YPt2Zn (P4/mmm)

YPt2Zn was built from YPt2Pd (P4/mmm) by replacing Pd by Zn.

How was it computed?
r2SCAN: meta-GGA DFT (our DFT code), gave the structure
PBEsol: plane-wave DFT (our DFT code), relaxed for itself

Computing times, on virtual CPUs of a shared AMD EPYC server
Method | k-points | One run
r2SCAN (our DFT code) | 10×10×10 | 44 s on 1 CPU
PBEsol (our DFT code) | 10×10×10 | 35 s on 1 CPU
MS2 (GPAW) | 10×10×10 | not given
HSE06 (our DFT code) | 8×8×8 | 34 s on 4 CPUs
HISS (our DFT code) | 8×8×8 | 30 s on 4 CPUs
One run is the wall time to compute the 4-atom cell from scratch, at fixed geometry with those k-points, plus any analysis of its bands, orbitals and charges, which differs between methods.

The plasma energy is the unscreened one, from the bands' slopes on the Fermi surface, which was sampled on a fine grid of its own, and not on the k-mesh. It is not the plasmon's energy, which is shifted by transitions between bands. Among metals that have been measured, Drude fits to optical data mostly come within 10% of such values for simple and noble metals. They are up to about 40% lower for transition metals and their compounds, and lower still for strongly correlated ones. The mean over directions is a root mean square. Spin-orbit coupling can matter with Pt: in tests on metals with 5d elements, it lowered the plasma energy by 5% typically and 17% at most. The resistivity is only the part that phonons cause in a perfect, ordered crystal, by the Boltzmann equation with harmonic phonons and no thermal expansion. In tests, half of 74 compounds measured 1.1 to 2 times r2SCAN's value, or 1.2 to 2.1 times PBEsol's, in part from their defects. A quarter measured more, carbides often several times as much, and a few about a third less than was computed. Spin-orbit coupling is left out, and can matter with Pt: in tests with Ta, W, Re, Ir and Pt, leaving it out put the resistivity 4 to 36% low. The mean over directions is the inverse of the mean conductivity, and is near a polycrystal's value.

Where are the atoms?
The crystal is tetragonal, P4/mmm (No. 123), with a = 4.229 Å, c = 3.913 Å. Its sites are Y 1a (0, 0, 0); Zn 1c (1/2, 1/2, 0); Pt 2e (0, 1/2, 1/2).

What does the calculation predict?
Property | r2SCAN | PBEsol
Formation energy (eV/atom) | −0.869 | −0.792
Volume per atom (Å³) | 17.49 | 17.06
Resistivity from phonons at 300 K (mean over directions), in μΩ cm | n/a | 20.9
Drude plasma energy (mean over directions), in eV | 5.92 | 5.79

It has no band gap in r2SCAN. It has none in HSE06 or HISS either.

What is known of its stability?
At 0 K, r2SCAN finds an imaginary vibration in a supercell of 864 atoms, which may only come from too few k-points, though PBEsol finds no imaginary vibration in a supercell of 108 atoms.